Computed properties of MoCoNiCu (I-4m2)

The starting structure is that of Co3Cu (I4/mmm), with 1/3 of the Co replaced by Ni and 1/3 of the Co replaced by Mo in one ordered arrangement.

Method
Structure relaxed by PBE in the program GPAW. Relaxed separately: the machine-learned potential PET-OMat-S.

Computing times, on virtual CPUs of a shared server
Method | k-points | One run
PBE (GPAW) | 14×14×14 | 4.6 min on 8 CPUs
PET-OMat-S | n/a | under 1 s on 1 CPU
One run is the wall time to compute the 4-atom cell from scratch, at fixed geometry with those k-points, plus any analysis of its bands, orbitals and charges, which differs between methods.

The density of states is a broadened average over interpolated bands, and can be 20% or more from the value at the Fermi level itself. The properties listed below are for a state with no moment on Co or Ni. The Fermi velocity is from interpolated bands, which at times puts it 10 to 20% too low.

Structure
The crystal is tetragonal (I-4m2). Its primitive cell in extended XYZ format, in Å:
4
Lattice="-1.7955 1.7955 3.7579 1.7955 -1.7955 3.7579 1.7955 1.7955 -3.7579" pbc="T T T"
Co 0 0 3.758
Ni 0 1.796 1.879
Cu 0 0 0
Mo 1.796 0 1.879

Properties
Formation energy (eV/atom): PBE gives 0.108, PET-OMat-S gives 0.115
Volume per atom (Å³): PBE gives 12.11, PET-OMat-S gives 12.03
Bulk modulus (GPa): PET-OMat-S gives 213
Density of states at E_F (states/eV per atom): PBE gives 0.82
Mean Fermi velocity (10⁵ m/s): PBE gives 2.7

It has no band gap in PBE, and the states at the Fermi level are mainly Mo d, Co d and Ni d.

Stability
At 0 K, PET-OMat-S finds no imaginary vibration in a supercell of 32 atoms. In PBE it is unstable against its elements.